Magnetic moments of Zn2VO4 (Imma)

The starting structure is Materials Project mp-38131.

Method
VASP relaxed the atoms and the lattice in PBE+U, with PBE PAW potentials (O, V_pv, Zn), a 520 eV cutoff, Gaussian smearing of 0.05 eV, U = 3.25 eV on V d and 5×5×5 k-points along the computed cell's own vectors. r2SCAN was run once at that geometry, with no U, from the same starting spins. The spins are collinear and spin–orbit coupling is left out, so no moment has an orbital part. An atom's moment is the part within a sphere round it, so the atoms' moments needn't add up to the cell's. In a test, such moments on V to Ni lay typically 0.2 to 0.4 μB from measured ordered moments. In a test, a search of spin orders like the one below ended with antiparallel spins for three in four known antiferromagnets, and with parallel ones for seven in eight ferromagnets.

Computing times, on virtual CPUs of a shared Intel Xeon server
Method | k-points | Work | Runs | Total CPU time
PBE+U (VASP) | 5×5×5 | 1 cell of 14 atoms, relaxed | 8 | 5.1 h
r2SCAN (VASP) | 5×5×5 | 1 cell of 14 atoms, fixed geometry | 1 | 35 min
A total includes any relaxation, mostly from another method's geometry, and further runs for band edges, spin states, other properties or references, whose cells and meshes can differ.

The PBE+U formation energy is against the pure elements, each relaxed by the same method but with no U on V. It includes the fitted corrections of Wang et al. (2021) that the Materials Project uses: −0.687 eV for each O and −1.700 eV for each V. In a test on known compounds, such values lay typically 0.05 eV per atom from measured enthalpies, and over 0.18 in one case of ten. It doesn't show whether the crystal is stable against other compounds.

Results
Property | Method and value
Net spin moment of the 14-atom cell | PBE+U gives 0.00 μB, r2SCAN gives 0.00 μB
Formation energy | PBE+U gives −2.063 eV/atom
Volume | PBE+U gives 11.10 Å³ per atom

In PBE+U the state given has antiparallel spins that cancel, and a gap at the computed k-points. Its spins started with sizes of 3 μB on V. The crystal was first relaxed from a start with parallel spins, and two other patterns of signs were then tried at that geometry. The lower lay 2 meV per atom of V below the first state, so it was relaxed in its turn and is the one given. The first had parallel spins, with a net moment of 2.00 μB for this cell. So small a difference leaves the true order open. The relaxation kept the symmetry of the atoms and their starting spins. Any distortions of under 0.02 Å were then averaged out.

Structure
The crystal is orthorhombic (Imma). Its 14-atom cell in POSCAR format:
Zn2VO4
1.0
-3.0161 3.0085 4.2819
3.0161 -3.0085 4.2819
3.0161 3.0085 -4.2819
O V Zn
8 2 4
Direct
0.223 0.7349 0.0119
0.223 0.2111 0.4881
0.777 0.7889 0.5119
0.777 0.2651 0.9881
0.2192 0.7458 0.4734
0.2276 0.2542 0.9734
0.7724 0.7458 0.0266
0.7808 0.2542 0.5266
0 0.5 0
0 0 0.5
0.6338 0.3838 0.25
0.3662 0.6162 0.75
0.5 0 0.5
0 0 0

Spin moments in μB, in the same order of atoms:
PBE+U: −0.02 0.02 0.02 −0.02 0.00 0.00 0.00 0.00 1.01 −1.01 0.00 0.00 0.00 0.00
r2SCAN: −0.03 0.03 0.03 −0.03 0.00 0.00 0.00 0.00 0.98 −0.98 0.00 0.00 0.00 0.00